Sc2Sb2SeTe5 (R3m)

This crystal was built from Bi2Sb2SeTe5 (R3m; itself made from BiSbTe3 by substitution) by replacing Bi by Sc.

We optimised the atoms and lattice with plane-wave PBE+D3(BJ) in VASP, keeping the symmetry. For comparison we relaxed it with the machine-learned potential SevenNet-0+D3(BJ).

Computing times, on virtual CPUs of a shared server
Method | k-points | One run
PBE+D3(BJ) (VASP) | 6×6×6 | 3.1 min on 2 CPUs
SevenNet-0+D3(BJ) | n/a | under 1 s on 1 CPU
One run is the wall time to compute the 10-atom cell from scratch, at fixed geometry with those k-points, plus any analysis of its bands, orbitals and charges, which differs between methods.

Spin-orbit coupling is left out of the properties listed below, though the crystal holds Te.

The crystal is trigonal (R3m). Its primitive cell in extended XYZ format, in Å:
10
Lattice="2.0544 -3.5582 0 -2.0544 -3.5582 0 0 2.3722 -19.707" pbc="T T T"
Se 0 -4.744 -19.47
Sb 0 0 -11.852
Sb 0 -4.744 -1.788
Te 0 0 -6.301
Te 0 -2.372 -3.518
Te 0 -2.372 -9.674
Te 0 -2.372 -16.344
Te 0 -4.744 -13.581
Sc 0 0 -17.967
Sc 0 -4.744 -7.893

At 0 K, SevenNet-0+D3(BJ) finds no imaginary vibration in a supercell of 40 atoms.

Method | Band gap (eV) | Formation energy (eV/atom) | Volume per atom (Å³) | Bulk modulus (GPa)
PBE+D3(BJ) | 0.09 | −0.715 | 28.81 | n/a
SevenNet-0+D3(BJ) | n/a | −0.750 | 29.00 | 42